Relaxed structures: Cd5S2SeTe2

In Cd5S2SeTe2, one Te atom in 6 (site 2 of 2) was replaced by As or Br. All runs used one cell of 30 atoms, in which the atoms and the lattice relaxed.

As substituting for Te (site 2 of 2) in Cd5S2SeTe2 (Cm), 1 in 6, spin-polarized, relaxed in r2SCAN:
30
Lattice="0.0002 -3.7673 6.5046 -0.0006 3.7533 6.4965 -17.9868 -1.2491 -2.1649" pbc="T T T"
Cd -11.043 0.001 0.003
Se -15.181 -1.251 2.174
Cd -6.981 -1.262 2.157
S -4.471 -1.259 2.161
Cd -3.748 1.249 2.164
Te -0.913 1.238 2.177
Cd -14.315 1.255 2.175
Cd -17.832 -1.158 2.341
Cd -14.314 -2.504 4.343
S -11.754 -2.509 4.342
Cd -3.748 -2.512 4.333
Te -0.913 -2.497 4.327
Cd -11.044 -0.002 4.337
Te -8.197 -0.006 4.329
Cd -17.858 2.313 4.312
Cd -6.981 2.496 4.335
S -4.47 2.5 4.335
Cd -17.855 -1.183 6.325
Te -8.197 -3.761 6.504
Se -15.196 -1.258 6.509
Cd -6.98 -1.254 6.498
S -4.469 -1.256 6.502
Cd -14.323 1.244 6.491
Cd -3.585 1.244 6.496
S -11.76 1.251 6.504
As -0.981 1.252 6.506
S -11.755 -2.511 8.674
Cd -11.043 -0.006 8.669
Te -8.197 -0.011 8.671
Se -15.198 -1.257 10.839

As substituting for Te (site 2 of 2) in Cd5S2SeTe2 (Cm), 1 in 6, spin-polarized, relaxed in PBEsol:
30
Lattice="-0.0014 -3.7364 6.4409 -0.003 3.7104 6.4259 -17.828 -1.2329 -2.136" pbc="T T T"
Cd -10.949 0.002 0.006
Cd -6.914 -1.252 2.136
S -4.429 -1.248 2.142
Cd -3.712 1.235 2.142
Se -15.053 -1.24 2.155
Cd -14.188 1.24 2.156
Te -0.909 1.223 2.152
Cd -17.679 -1.147 2.318
Cd -14.188 -2.48 4.303
S -11.649 -2.486 4.303
Cd -3.712 -2.49 4.292
Te -0.909 -2.475 4.287
Cd -10.95 -0.004 4.296
Te -8.129 -0.009 4.288
Cd -17.703 2.294 4.268
Cd -6.914 2.468 4.286
S -4.429 2.473 4.291
Cd -17.702 -1.178 6.272
Te -8.13 -3.73 6.444
Se -15.069 -1.252 6.449
Cd -6.914 -1.249 6.432
S -4.429 -1.247 6.439
Cd -14.198 1.225 6.425
S -11.656 1.234 6.44
Cd -3.559 1.227 6.429
As -0.976 1.234 6.441
S -11.651 -2.493 8.591
Cd -10.952 -0.013 8.583
Te -8.132 -0.018 8.585
Se -15.071 -1.251 10.733

Br substituting for Te (site 2 of 2) in Cd5S2SeTe2 (Cm), 1 in 6, relaxed in r2SCAN:
30
Lattice="-0.002 -3.7924 6.5743 -0.0041 3.7973 6.5771 -18.0298 -1.2609 -2.184" pbc="T T T"
Cd -11.04 0.003 0.005
Te -8.188 0.001 0.005
Cd -17.779 -1.3 2.129
Cd -7.053 -1.257 2.203
S -4.487 -1.265 2.19
Se -15.176 -1.245 2.224
Cd -3.91 1.268 2.195
Te -1 1.265 2.191
Cd -17.777 -4.969 4.391
Cd -14.281 -2.555 4.389
S -11.749 -2.53 4.387
Cd -3.91 -2.527 4.386
Te -1 -2.529 4.382
Cd -11.057 0.004 4.388
Te -8.201 0.005 4.39
Se -15.177 2.502 4.39
Cd -7.054 2.534 4.388
S -4.489 2.529 4.391
Cd -7.054 -1.26 6.579
S -4.489 -1.256 6.576
Se -15.177 -1.243 6.553
Cd -14.282 1.287 6.61
S -11.75 1.272 6.583
Cd -4.032 1.269 6.579
Br -0.895 1.267 6.575
Cd -17.779 -1.299 6.656
Cd -14.283 -2.507 8.747
S -11.751 -2.522 8.767
Cd -11.044 0.006 8.773
Te -8.192 0.007 8.771

Br substituting for Te (site 2 of 2) in Cd5S2SeTe2 (Cm), 1 in 6, relaxed in PBEsol:
30
Lattice="-0.0017 -3.7547 6.5086 -0.0033 3.7593 6.5112 -17.8584 -1.2492 -2.1636" pbc="T T T"
Cd -10.934 0.002 0.003
Te -8.112 0.001 0.003
Cd -17.615 -1.282 2.117
S -4.442 -1.252 2.168
Se -15.031 -1.232 2.202
Cd -6.981 -1.247 2.179
Cd -3.868 1.254 2.171
Te -0.996 1.254 2.171
Cd -17.613 -4.931 4.348
Cd -14.146 -2.533 4.344
S -11.633 -2.506 4.342
Cd -3.868 -2.503 4.34
Te -0.996 -2.503 4.34
Cd -10.951 0.003 4.342
Te -8.125 0.004 4.344
Se -15.031 2.474 4.345
Cd -6.982 2.506 4.345
S -4.443 2.504 4.345
Se -15.032 -1.23 6.484
Cd -6.983 -1.247 6.512
S -4.443 -1.246 6.51
Cd -14.146 1.274 6.544
S -11.634 1.258 6.516
Cd -3.986 1.255 6.512
Br -0.901 1.255 6.511
Cd -17.614 -1.28 6.581
Cd -14.147 -2.482 8.655
S -11.635 -2.498 8.678
Cd -10.937 0.005 8.683
Te -8.115 0.005 8.683
